Relaxed structures: W3MoGe2Si6

Biaxial strain was applied to W3MoGe2Si6 in the (100) plane. Positive strain is tensile. Indices refer to the conventional cell of the ordered crystal (C2/m). The atoms and the rest of the lattice relaxed, so that the only stress is the imposed one.

W3MoGe2Si6 (C2/m), -1% biaxial strain in the (100) plane, relaxed in r2SCAN (VASP):
{"group": "C2/m", "cell": {"a": 8.556, "b": 3.207, "c": 12.408, "beta": 106.58}, "sites": [["Ge", "4i", 0.2488, 0, 0.9132], ["Mo", "2d", 0, 0.5, 0.5], ["Si", "4i", 0.0004, 0, 0.3365], ["Si", "4i", 0.0063, 0.5, 0.1707], ["Si", "4i", 0.2477, 0, 0.5822], ["W", "2a", 0, 0, 0], ["W", "4i", 0.2486, 0.5, 0.7452]]}

W3MoGe2Si6 (C2/m), -1% biaxial strain in the (100) plane, relaxed in PBE (VASP):
{"group": "C2/m", "cell": {"a": 8.629, "b": 3.224, "c": 12.49, "beta": 106.74}, "sites": [["Ge", "4i", 0.2484, 0, 0.9131], ["Mo", "2d", 0, 0.5, 0.5], ["Si", "4i", 0.0007, 0, 0.3367], ["Si", "4i", 0.0063, 0.5, 0.171], ["Si", "4i", 0.2479, 0, 0.5819], ["W", "2a", 0, 0, 0], ["W", "4i", 0.2485, 0.5, 0.7448]]}

W3MoGe2Si6 (C2/m), -2% biaxial strain in the (100) plane, relaxed in r2SCAN (VASP):
{"group": "C2/m", "cell": {"a": 8.58, "b": 3.175, "c": 12.283, "beta": 106.38}, "sites": [["Ge", "4i", 0.2487, 0, 0.9134], ["Mo", "2d", 0, 0.5, 0.5], ["Si", "4i", 0.0006, 0, 0.3362], ["Si", "4i", 0.0063, 0.5, 0.1708], ["Si", "4i", 0.2477, 0, 0.5818], ["W", "2a", 0, 0, 0], ["W", "4i", 0.2484, 0.5, 0.7452]]}

W3MoGe2Si6 (C2/m), -2% biaxial strain in the (100) plane, relaxed in PBE (VASP):
{"group": "C2/m", "cell": {"a": 8.655, "b": 3.191, "c": 12.363, "beta": 106.54}, "sites": [["Ge", "4i", 0.2483, 0, 0.9133], ["Mo", "2d", 0, 0.5, 0.5], ["Si", "4i", 0.0009, 0, 0.3364], ["Si", "4i", 0.0064, 0.5, 0.1711], ["Si", "4i", 0.2478, 0, 0.5815], ["W", "2a", 0, 0, 0], ["W", "4i", 0.2484, 0.5, 0.7448]]}

W3MoGe2Si6 (C2/m), -3% biaxial strain in the (100) plane, relaxed in r2SCAN (VASP):
{"group": "C2/m", "cell": {"a": 8.604, "b": 3.142, "c": 12.157, "beta": 106.19}, "sites": [["Ge", "4i", 0.2486, 0, 0.9136], ["Mo", "2d", 0, 0.5, 0.5], ["Si", "4i", 0.0007, 0, 0.336], ["Si", "4i", 0.0064, 0.5, 0.171], ["Si", "4i", 0.2476, 0, 0.5815], ["W", "2a", 0, 0, 0], ["W", "4i", 0.2483, 0.5, 0.7452]]}

W3MoGe2Si6 (C2/m), -3% biaxial strain in the (100) plane, relaxed in PBE (VASP):
{"group": "C2/m", "cell": {"a": 8.684, "b": 3.159, "c": 12.237, "beta": 106.33}, "sites": [["Ge", "4i", 0.2481, 0, 0.9135], ["Mo", "2d", 0, 0.5, 0.5], ["Si", "4i", 0.001, 0, 0.3362], ["Si", "4i", 0.0065, 0.5, 0.1713], ["Si", "4i", 0.2477, 0, 0.5812], ["W", "2a", 0, 0, 0], ["W", "4i", 0.2483, 0.5, 0.7448]]}

W3MoGe2Si6 (C2/m), -3% biaxial strain in the (100) plane, other dimensions held, relaxed in r2SCAN (VASP):
{"group": "C2/m", "cell": {"a": 8.513, "b": 3.142, "c": 12.158, "beta": 106.28}, "sites": [["Ge", "4i", 0.2484, 0, 0.9135], ["Mo", "2d", 0, 0.5, 0.5], ["Si", "4i", 0.001, 0, 0.3361], ["Si", "4i", 0.006, 0.5, 0.171], ["Si", "4i", 0.2479, 0, 0.5816], ["W", "2a", 0, 0, 0], ["W", "4i", 0.2483, 0.5, 0.7452]]}

W3MoGe2Si6 (C2/m), -3% biaxial strain in the (100) plane, other dimensions held, relaxed in PBE (VASP):
{"group": "C2/m", "cell": {"a": 8.584, "b": 3.159, "c": 12.237, "beta": 106.46}, "sites": [["Ge", "4i", 0.248, 0, 0.9134], ["Mo", "2d", 0, 0.5, 0.5], ["Si", "4i", 0.0013, 0, 0.3363], ["Si", "4i", 0.006, 0.5, 0.1712], ["Si", "4i", 0.248, 0, 0.5813], ["W", "2a", 0, 0, 0], ["W", "4i", 0.2483, 0.5, 0.7448]]}
